Crystal record: Cs2AgPBr6 (Fm-3m)

This crystal was built from Cs2AgBiBr6 (Fm-3m) by replacing Bi by P.

How was it computed?
We optimised the atoms and lattice with plane-wave HSE06 in our DFT code, keeping the symmetry. We then ran G0W0@r2SCAN (VASP) on the result. For comparison we relaxed it with r2SCAN (our DFT code).

Computing times, on virtual CPUs of a shared AMD EPYC server
Method | k-points | One run
HSE06 (our DFT code) | 4×4×4 | 53 s on 2 CPUs
HSE06 (VASP) | 4×4×4 | not given
r2SCAN (our DFT code) | 4×4×4 | 27 s on 1 CPU
MGGAC (VASP) | 4×4×4 | not given
LAK (VASP) | 4×4×4 | not given
HSEsol (our DFT code) | 2×2×2 | 36 s on 1 CPU
G0W0@r2SCAN (VASP) | 2×2×2 | not given
One run is the wall time to compute the 10-atom cell from scratch, at fixed geometry with those k-points, plus any analysis of its bands, orbitals and charges, which differs between methods.

A machine-learned potential finds that this structure, once disturbed, distorts and gains at least 27 meV per atom. The G0W0@r2SCAN gap is rough, as its basis and k-mesh aren't fully converged. The formation energy's elemental references include the Br2 molecule and orthorhombic P.

Where are the atoms?
The crystal is cubic (Fm-3m). Its primitive cell in extended XYZ format, in Å:
10
Lattice="0 5.4481 5.4481 5.4481 0 5.4481 5.4481 5.4481 0" pbc="T T T"
Br 2.872 5.448 5.448
Br 8.024 5.448 5.448
Br 5.448 2.872 5.448
Br 5.448 8.024 5.448
Br 5.448 5.448 2.872
Br 5.448 5.448 8.024
Ag 0 0 0
Cs 2.724 2.724 2.724
Cs 8.172 8.172 8.172
P 5.448 5.448 5.448

What does the calculation predict?
Method | Band gap (eV) | Formation energy (eV/atom) | Volume per atom (Å³) | Harmonic-mean electron mass (m_e)
HSE06 | 1.19 | −1.042 | 32.34 | n/a
G0W0@r2SCAN | 1.39 | n/a | n/a | n/a
r2SCAN | 0.68 | −1.184 | 31.86 | 0.254

In HSE06 the gap is indirect; the valence edge is mainly Br p and Ag d; the conduction edge is mainly P p and Ag s. PBEsol in our DFT code disagrees on the band gap, giving 0.25 eV. Local-orbital PBEsol in the program CP2K disagrees on the band gap, giving 0.30 eV.

What is known of its stability?
At 0 K, PBEsol in our DFT code finds no imaginary vibration at the zone centre, though the machine-learned potential SevenNet-l3i5 finds a vibration that is very soft or unstable.